Relaxed structures: Ni2Al5

The amount of Zn in Ni2Al5 was varied, by putting it in place of one Al atom (4-fold site) in cells of 35, 14 and 7 atoms. In each cell the atoms and the lattice relaxed.

Ni2Al5 (I4/mmm), relaxed in LDA (CP2K):
{"group": "I4/mmm", "cell": {"a": 2.78, "c": 23.862}, "sites": [["Al", "2a", 0, 0, 0], ["Al", "4e", 0, 0, 0.1211], ["Al", "4e", 0, 0, 0.2934], ["Ni", "4e", 0, 0, 0.4405]]}

Zn substituting for Al (4-fold site) in Ni2Al5 (I4/mmm), 4% Zn, relaxed in PBEsol (VASP):
{"group": "I4", "cell": {"a": 6.298, "c": 24.098}, "sites": [["Al", "2a", 0, 0, 0.0929], ["Al", "2a", 0, 0, 0.5064], ["Al", "2a", 0, 0, 0.6785], ["Al", "2a", 0, 0, 0.8012], ["Al", "8c", 0.0998, 0.3001, 0.0066], ["Al", "8c", 0.0999, 0.3003, 0.1785], ["Al", "8c", 0.1, 0.2997, 0.3001], ["Al", "8c", 0.1005, 0.3, 0.5927], ["Al", "8c", 0.1032, 0.3011, 0.4214], ["Ni", "2a", 0, 0, 0.2401], ["Ni", "2a", 0, 0, 0.3602], ["Ni", "8c", 0.0998, 0.2994, 0.7404], ["Ni", "8c", 0.1007, 0.3029, 0.8594], ["Zn", "2a", 0, 0, 0.9243]]}

Zn substituting for Al (4-fold site) in Ni2Al5 (I4/mmm), 10% Zn, relaxed in PBEsol (VASP):
14
Lattice="2.8079 2.8079 0 2.7975 -2.7975 0 -1.404 -1.404 -12.1257" pbc="T T T"
Al 1.399 -1.399 -12.097
Al 1.404 1.404 -12.117
Ni 0 0 -10.688
Ni 2.803 0.005 -10.686
Al 1.404 1.404 -9.202
Zn 1.399 -1.399 -9.109
Al 0 0 -7.14
Al 2.803 0.005 -7.139
Al 1.399 -1.399 -5.029
Al 1.404 1.404 -5.034
Al 0 0 -2.941
Al 2.803 0.005 -2.938
Ni 1.399 -1.399 -1.444
Ni 1.404 1.404 -1.442

Zn substituting for Al (4-fold site) in Ni2Al5 (I4/mmm), 20% Zn, relaxed in PBEsol (VASP):
7
Lattice="-2.7969 0 0 0 2.7969 0 1.3985 -1.3985 -12.0944" pbc="T T T"
Al -1.398 1.398 -12.055
Ni 0 0 -10.656
Zn -1.398 1.398 -9.093
Al 0 0 -7.151
Al -1.398 1.398 -5.044
Al 0 0 -2.94
Ni -1.398 1.398 -1.438

Zn substituting for Al (4-fold site) in Ni2Al5 (I4/mmm), 20% Zn, relaxed in LDA (CP2K):
7
Lattice="-2.7607 0 0 0 2.7607 0 1.3803 -1.3803 -11.9435" pbc="T T T"
Al -1.38 1.38 -11.907
Ni 0 0 -10.525
Zn -1.38 1.38 -8.973
Al 0 0 -7.064
Al -1.38 1.38 -4.98
Al 0 0 -2.906
Ni -1.38 1.38 -1.418
